Relaxed structures: SrO

In SrO, one O atom in 16 was replaced by As or Br. All runs used one cell of 32 atoms, in which the atoms and the lattice relaxed.

SrO (Fm-3m), relaxed in optPBE-vdW (VASP):
{"group": "Fm-3m", "cell": {"a": 5.206}, "sites": [["O", "4b", 0, 0, 0.5], ["Sr", "4a", 0, 0, 0]]}

As substituting for O in SrO (Fm-3m), 1 in 16, spin-polarized, relaxed in r2SCAN (VASP):
{"group": "Im-3m", "cell": {"a": 10.518}, "sites": [["As", "2a", 0, 0, 0], ["O", "6b", 0, 0, 0.5], ["O", "24h", 0, 0.2548, 0.2548], ["Sr", "8c", 0.25, 0.25, 0.25], ["Sr", "12d", 0, 0.25, 0.5], ["Sr", "12e", 0, 0, 0.2701]]}

As substituting for O in SrO (Fm-3m), 1 in 16, spin-polarized, relaxed in PBEsol (VASP):
{"group": "Im-3m", "cell": {"a": 10.44}, "sites": [["As", "2a", 0, 0, 0], ["O", "6b", 0, 0, 0.5], ["O", "24h", 0, 0.2546, 0.2546], ["Sr", "8c", 0.25, 0.25, 0.25], ["Sr", "12d", 0, 0.25, 0.5], ["Sr", "12e", 0, 0, 0.2699]]}

As substituting for O in SrO (Fm-3m), 1 in 16, spin-polarized, relaxed in optPBE-vdW (VASP):
{"group": "Im-3m", "cell": {"a": 10.591}, "sites": [["As", "2a", 0, 0, 0], ["O", "6b", 0, 0, 0.5], ["O", "24h", 0, 0.2547, 0.2547], ["Sr", "8c", 0.25, 0.25, 0.25], ["Sr", "12d", 0, 0.25, 0.5], ["Sr", "12e", 0, 0, 0.2698]]}

Br substituting for O in SrO (Fm-3m), 1 in 16, spin-polarized, relaxed in r2SCAN (VASP):
{"group": "Im-3m", "cell": {"a": 10.481}, "sites": [["Br", "2a", 0, 0, 0], ["O", "6b", 0, 0, 0.5], ["O", "24h", 0, 0.2515, 0.2515], ["Sr", "8c", 0.25, 0.25, 0.25], ["Sr", "12d", 0, 0.25, 0.5], ["Sr", "12e", 0, 0, 0.2722]]}

Br substituting for O in SrO (Fm-3m), 1 in 16, spin-polarized, relaxed in PBEsol (VASP):
{"group": "Im-3m", "cell": {"a": 10.404}, "sites": [["Br", "2a", 0, 0, 0], ["O", "6b", 0, 0, 0.5], ["O", "24h", 0, 0.2514, 0.2514], ["Sr", "8c", 0.25, 0.25, 0.25], ["Sr", "12d", 0, 0.25, 0.5], ["Sr", "12e", 0, 0, 0.272]]}

Br substituting for O in SrO (Fm-3m), 1 in 16, spin-polarized, relaxed in optPBE-vdW (VASP):
{"group": "Im-3m", "cell": {"a": 10.559}, "sites": [["Br", "2a", 0, 0, 0], ["O", "6b", 0, 0, 0.5], ["O", "24h", 0, 0.2514, 0.2514], ["Sr", "8c", 0.25, 0.25, 0.25], ["Sr", "12d", 0, 0.25, 0.5], ["Sr", "12e", 0, 0, 0.2723]]}
